Mn2OS (R-3m)

Mn2OS was modelled from Co2OS (R-3m; itself made from MnO by substitution) by replacing Co by Mn.

The geometry is from PBE (VASP, 520 eV cutoff) under symmetry constraints. Single-point runs followed with SCAN (VASP) and PBEsol (GPAW).

Computing times, on virtual CPUs of a shared server
Method | k-points | One run
PBE (VASP) | 13×13×13 | not given
PBEsol (GPAW) | 13×13×13 | 7.1 min on 6 CPUs
SCAN (VASP) | 13×13×13 | not given
One run is the wall time to compute the 4-atom cell from scratch, at fixed geometry with those k-points, plus any analysis of its bands, orbitals and charges, which differs between methods.

The formation energy's elemental references include antiferromagnetic fcc Mn and the S8 molecule. Bulk Mn2OS was computed with one antiparallel order, which can lower its symmetry. At its relaxed geometry under PBE, the parallel order ends about 205 meV per magnetic atom higher, and no other order was tried.

data_Mn2OS
_symmetry_space_group_name_H-M 'R-3m'
_symmetry_Int_Tables_number 166
_cell_length_a 3.398
_cell_length_b 3.398
_cell_length_c 16.227
_cell_angle_alpha 90
_cell_angle_beta 90
_cell_angle_gamma 120
loop_
_atom_site_label
_atom_site_fract_x
_atom_site_fract_y
_atom_site_fract_z
O1 0 0 0.5
S1 0 0 0
Mn1 0 0 0.2368

Mn has 3 O at 2.27 and 3 S at 2.51 Å.

Band gap (eV): PBE gives 0.56, SCAN gives 1.07, PBEsol gives 0.36
Formation energy (eV/atom): PBE gives −0.868
Volume per atom (Å³): PBE gives 13.52
Harmonic-mean electron mass (m_e): PBE gives 0.340
Harmonic-mean hole mass (m_e): PBE gives 0.39

In PBE the gap is indirect; the valence edge is mainly Mn d and S p; the conduction edge is mainly Mn s and O s. The machine-learned potential PET-OMat-S has no result, as it relaxes the crystal to another structure.